Relaxed structures from a DFT study of interstitial Pt in Si3N4 (P63/m)

They can include metastable forms and reference structures, such as a clean host or a free molecule. Learned potentials proposed many of the starting structures, and made any amorphous part.

A periodic cell (N48PtSi36), relaxed in DD-RSH-CAM:
85
Lattice="3.8028 -6.5866 5.8122 -7.6055 0 5.8122 -3.8028 -6.5866 -5.8122" pbc="T T T"
N -2.8 -8.751 -2.18
N -6.18 -6.371 -2.184
N -2.428 -4.632 -2.18
N -1.017 -10.986 -0.726
Si -3.598 -9.253 -0.728
N -5.185 -8.559 -0.733
N -9.008 -6.798 -0.724
N -1.404 -6.796 -0.731
Si -6.216 -5.429 -0.73
Si -1.594 -5.073 -0.728
N -4.82 -4.402 -0.732
N -1.384 -1.972 -0.725
Si -0.205 -10.495 0.725
N -7.605 -8.781 0.721
N -2.788 -8.758 0.723
N 0.001 -8.779 0.721
Si -6.019 -8.104 0.717
Si -8.989 -7.745 0.729
Si -1.38 -7.746 0.719
N -6.191 -6.378 0.721
N -2.428 -4.618 0.723
Si -4.009 -3.906 0.717
N -3.805 -2.194 0.721
Si -2.216 -1.513 0.725
Si -2.42 -12.01 2.175
Si -5.384 -11.662 2.196
N -3.802 -10.967 2.178
N -1.017 -10.991 2.175
Si -3.6 -9.251 2.172
N -5.191 -8.559 2.169
N -9.012 -6.792 2.177
N -1.4 -6.799 2.17
Si -6.212 -5.427 2.171
Si 1.384 -5.414 2.196
Si -9.194 -5.067 2.176
Si -1.594 -5.077 2.172
N -7.598 -4.395 2.177
N -4.819 -4.396 2.169
N -0.008 -4.39 2.177
Si -7.41 -2.677 2.195
Si 0.208 -2.671 2.175
N -1.379 -1.97 2.174
N -6.243 -11.214 3.63
Si -7.82 -10.481 3.635
Si -0.205 -10.506 3.626
N -7.614 -8.77 3.628
N -0.002 -8.794 3.627
N -2.791 -8.749 3.626
Si -6.025 -8.111 3.622
Si 1.581 -8.115 3.636
Si -8.997 -7.74 3.627
Si -1.37 -7.75 3.62
N -6.181 -6.38 3.623
N 1.427 -6.382 3.63
N -2.436 -4.626 3.623
Si -4.013 -3.895 3.621
N -6.591 -2.156 3.629
N -3.791 -2.189 3.626
Si -2.207 -1.509 3.625
Si -5.169 -1.155 3.635
Si -5.396 -11.658 5.084
N -3.8 -10.984 5.081
Si -3.609 -9.267 5.061
N -5.223 -8.635 5.059
N -1.317 -6.791 5.056
Si -6.221 -5.413 5.059
Si 1.386 -5.426 5.083
Si -1.578 -5.077 5.059
N -7.613 -4.389 5.081
N 0.003 -4.382 5.08
N -4.869 -4.326 5.057
Si -7.4 -2.67 5.081
N -6.23 -11.21 6.536
N -2.806 -8.751 6.533
Si -6 -8.121 6.533
Si -1.374 -7.718 6.532
Pt -3.801 -6.578 6.533
N -6.174 -6.364 6.533
N 1.418 -6.373 6.535
N -2.425 -4.64 6.532
Si -4.036 -3.915 6.534
N -6.597 -2.169 6.533
N -5.224 -8.635 8.007
N -1.315 -6.789 8.007
N -4.871 -4.325 8.009

A periodic cell (N48PtSi36, charge +1, atomic moments summing to 0.9 μB), relaxed in r2SCAN:
85
Lattice="3.8028 -6.5866 5.8122 -7.6055 0 5.8122 -3.8028 -6.5866 -5.8122" pbc="T T T"
N -2.78 -8.763 -2.162
N -6.203 -6.382 -2.173
N -2.428 -4.597 -2.169
N -1.035 -10.947 -0.707
Si -3.587 -9.26 -0.713
N -5.17 -8.558 -0.713
N -9.02 -6.8 -0.706
N -1.421 -6.79 -0.706
Si -6.228 -5.433 -0.719
Si -1.603 -5.068 -0.71
N -4.831 -4.401 -0.716
N -1.374 -2 -0.705
Si -0.209 -10.479 0.746
N -7.598 -8.757 0.728
N -2.775 -8.768 0.742
Si -6.003 -8.1 0.735
Si -1.379 -7.738 0.745
N -6.183 -6.379 0.732
N -2.436 -4.613 0.738
Si -4.017 -3.91 0.738
N -3.806 -2.186 0.745
Si -2.207 -1.525 0.745
N 0.019 -8.767 0.758
Si -8.995 -7.742 0.751
Si -2.409 -12.018 2.195
Si -5.393 -11.623 2.165
N -3.803 -10.985 2.189
N -1.021 -10.986 2.194
Si -3.589 -9.261 2.186
N -5.179 -8.572 2.191
N -9.034 -6.791 2.197
N -1.402 -6.788 2.195
Si -6.212 -5.441 2.183
Si 1.373 -5.392 2.156
Si -9.21 -5.077 2.194
Si -1.606 -5.064 2.19
N -7.613 -4.424 2.179
N -4.824 -4.406 2.184
N -0.016 -4.389 2.201
Si -7.348 -2.738 2.193
Si 0.214 -2.671 2.197
N -1.37 -1.967 2.193
N -6.293 -11.247 3.63
Si -0.216 -10.494 3.649
Si -7.863 -10.432 3.642
N -2.783 -8.77 3.64
N 0 -8.769 3.646
Si -6 -8.093 3.642
Si -1.395 -7.738 3.641
N -6.177 -6.378 3.636
N 1.531 -6.364 3.629
N -2.432 -4.616 3.642
Si -4.017 -3.913 3.638
N -3.788 -2.195 3.634
Si -2.197 -1.521 3.645
N -7.596 -8.746 3.656
Si 1.591 -8.134 3.67
Si -8.997 -7.728 3.652
N -6.514 -2.312 3.666
Si -5.175 -1.191 3.679
Si -5.406 -11.669 5.108
N -3.822 -10.99 5.078
Si -3.592 -9.278 5.089
N -5.171 -8.561 5.096
N -1.413 -6.786 5.095
Si -6.217 -5.428 5.083
Si 1.396 -5.41 5.12
Si -1.597 -5.056 5.09
N -7.613 -4.412 5.108
N -4.817 -4.409 5.095
N 0.003 -4.398 5.091
Si -7.388 -2.708 5.115
N -2.767 -8.809 6.542
Si -6.003 -8.087 6.538
Si -1.395 -7.759 6.527
N -6.192 -6.37 6.541
N -2.429 -4.582 6.541
Si -4.021 -3.874 6.531
N -6.236 -11.196 6.552
N 1.413 -6.382 6.552
N -6.592 -2.175 6.552
N -5.115 -8.508 8.015
N -1.532 -6.807 8.017
N -4.893 -4.271 7.981
Pt -3.804 -6.585 8.724

A periodic cell (N48PtSi36, charge -1, atomic moments summing to 0.7 μB), relaxed in r2SCAN:
85
Lattice="3.8028 -6.5866 5.8122 -7.6055 0 5.8122 -3.8028 -6.5866 -5.8122" pbc="T T T"
N -2.806 -8.746 -2.181
N -6.173 -6.368 -2.181
N -2.429 -4.639 -2.181
N -1.101 -10.894 -0.688
Si -3.605 -9.252 -0.729
N -5.193 -8.556 -0.739
N -8.886 -6.769 -0.687
N -1.402 -6.803 -0.738
Si -6.211 -5.423 -0.73
Si -1.592 -5.079 -0.729
N -4.814 -4.396 -0.739
N -1.421 -2.089 -0.689
Si -0.218 -10.48 0.732
N -7.595 -8.781 0.721
N -0.004 -8.77 0.722
N -2.799 -8.731 0.72
Si -6.008 -8.106 0.718
Si -8.97 -7.741 0.732
Si -1.384 -7.734 0.719
N -6.162 -6.381 0.719
N -2.446 -4.641 0.72
Si -4.017 -3.915 0.719
N -3.81 -2.202 0.721
Si -2.221 -1.533 0.731
Si -2.403 -12.014 2.176
Si -5.368 -11.639 2.159
N -3.775 -10.963 2.16
N -1.008 -10.981 2.189
Si -3.581 -9.247 2.177
N -5.172 -8.559 2.171
N -9.008 -6.806 2.189
N -1.411 -6.783 2.171
Si -6.219 -5.446 2.176
Si 1.358 -5.412 2.159
Si -9.204 -5.081 2.176
Si -1.608 -5.061 2.177
N -7.608 -4.42 2.159
N -4.827 -4.412 2.171
N -0.024 -4.372 2.159
Si -7.398 -2.702 2.159
Si 0.2 -2.658 2.176
N -1.393 -1.968 2.188
N -6.124 -11.09 3.628
Si -7.831 -10.609 3.63
Si -0.187 -10.468 3.631
N -7.614 -8.838 3.627
N 0.054 -8.758 3.627
N -2.761 -8.747 3.625
Si -6.035 -8.144 3.622
Si 1.697 -8.061 3.629
Si -8.974 -7.775 3.632
Si -1.337 -7.737 3.622
N -6.195 -6.405 3.624
N 1.258 -6.343 3.627
N -2.451 -4.6 3.625
Si -4.038 -3.871 3.622
N -6.543 -2.323 3.627
N -3.85 -2.157 3.627
Si -2.248 -1.512 3.631
Si -5.275 -1.082 3.63
Si -5.369 -11.643 5.096
N -3.779 -10.958 5.098
Si -3.578 -9.243 5.076
N -5.171 -8.553 5.073
N -1.414 -6.785 5.073
Si -6.217 -5.45 5.076
Si 1.362 -5.412 5.096
Si -1.613 -5.06 5.076
N -7.601 -4.418 5.097
N -4.823 -4.415 5.073
N -0.026 -4.378 5.098
Si -7.401 -2.698 5.095
N -6.244 -11.214 6.532
N -2.778 -8.75 6.537
Si -6.015 -8.119 6.527
Si -1.367 -7.733 6.527
N -6.19 -6.39 6.536
N 1.428 -6.385 6.532
N -2.44 -4.612 6.537
Si -4.026 -3.901 6.527
N -6.592 -2.155 6.532
N -5.218 -8.671 7.948
N -1.288 -6.767 7.948
N -4.902 -4.315 7.948
Pt -3.803 -6.583 9.453
